Crystal record: V5Ru3 (Cmmm)

The starting structure is a calculated one from the Alexandria database (agm005534763).

Structure relaxed by r2SCAN in the program VASP. Relaxed separately: PBEsol (VASP) and the machine-learned potential PET-OMat-S.

Computing times, on virtual CPUs of a shared Intel Xeon server
Method | k-points | One run
r2SCAN (VASP) | 8×8×9 | not given
r2SCAN (GPAW) | 8×8×9 | 4.2 min on 8 CPUs
PBEsol (VASP) | 8×8×9 | not given
MS-PBEl (VASP) | 8×8×9 | not given
TPSS (VASP) | 8×8×9 | not given
PET-OMat-S | n/a | under 1 s on 1 CPU
One run is the wall time to compute the 8-atom cell from scratch, at fixed geometry with those k-points, plus any analysis of its bands, orbitals and charges, which differs between methods.

The density of states is a broadened average over interpolated bands, and can be 20% or more from the value at the Fermi level itself.

The crystal is orthorhombic, Cmmm (No. 65), with a = 5.962 Å, b = 8.440 Å, c = 4.216 Å. Its sites are V 2a (0, 0, 0), 4e (1/4, 1/4, 0), 4h (0.244, 0, 1/2); Ru 2b (0, 1/2, 0), 4j (0, 0.252, 1/2).

Method | Formation energy (eV/atom) | Volume per atom (Å³) | Bulk modulus (GPa) | Density of states within 0.4 eV of E_F (states/eV per atom)
r2SCAN | −0.371 | 13.26 | n/a | 0.88
PBEsol | −0.307 | 12.99 | n/a | 0.93
PET-OMat-S | −0.298 | 13.46 | 229 | n/a

It has no band gap in r2SCAN, and the states at the Fermi level are mainly V d and Ru d.

At 0 K, PET-OMat-S finds no imaginary vibration in a supercell of 64 atoms.